Relaxed structures: Ti2PtPdSi2

Films of Ti2PtPdSi2 with (100) faces were cut to different thicknesses. Each has the bulk's composition, and bare surfaces. Indices refer to the conventional cell of the ordered crystal (Pmn21). The in-plane lattice was held at the bulk's, and all atoms relaxed.

The (100) surface of Ti2PtPdSi2 (Pmn21), 3.8 Å film, relaxed in r2SCAN (VASP):
12
Lattice="6.3467 0 0 0 7.3652 0 0 0 14.9029" pbc="T T F"
Pd 2.523 3.339 6.082
Si 0.046 3.132 6.216
Si 3.482 0.312 6.512
Pt 5.967 0.487 6.487
Ti 1.66 5.885 6.95
Ti 4.738 5.258 7.075
Ti 1.608 1.576 7.828
Ti 4.687 2.202 7.953
Si 2.865 3.995 8.391
Pt 0.379 4.17 8.416
Si 6.301 6.814 8.687
Pd 3.824 7.021 8.821

The (100) surface of Ti2PtPdSi2 (Pmn21), 5.7 Å film, relaxed in r2SCAN (VASP):
18
Lattice="6.3467 0 0 0 7.3652 0 0 0 16.8058" pbc="T T F"
Si 3.3 0.949 6.42
Si 0.042 2.719 6.396
Pd 2.473 3.231 6.531
Pt 5.698 0.423 6.566
Ti 4.975 4.852 6.729
Ti 1.773 6.252 6.702
Ti 1.488 1.344 8.403
Ti 4.63 2.333 8.403
Pt 0.577 4.182 8.403
Si 3.03 4.532 8.403
Si 6.237 6.507 8.403
Pd 3.764 6.853 8.403
Ti 4.975 4.852 10.077
Ti 1.773 6.252 10.104
Pt 5.698 0.423 10.24
Pd 2.473 3.231 10.275
Si 3.3 0.949 10.386
Si 0.042 2.719 10.41

The (100) surface of Ti2PtPdSi2 (Pmn21), 7.6 Å film, relaxed in r2SCAN (VASP):
24
Lattice="6.3467 0 0 0 7.3652 0 0 0 18.7087" pbc="T T F"
Si 6.321 2.683 6.344
Si 3.329 0.932 6.443
Pd 2.416 3.177 6.507
Pt 5.696 0.372 6.6
Ti 5.056 4.886 6.725
Ti 1.753 6.301 6.733
Ti 1.471 1.301 8.312
Si 3.084 4.578 8.318
Ti 4.593 2.365 8.372
Pt 0.594 4.207 8.363
Si 6.254 6.506 8.507
Pd 3.79 6.882 8.519
Si 0.092 2.823 10.201
Pd 2.556 3.199 10.19
Pt 5.753 0.524 10.346
Ti 1.753 6.048 10.337
Si 3.262 0.896 10.39
Ti 4.875 4.983 10.396
Ti 1.291 1.204 11.984
Ti 4.594 2.618 11.976
Pt 0.65 4.055 12.109
Pd 3.931 6.86 12.202
Si 3.017 4.615 12.265
Si 0.026 6.366 12.365
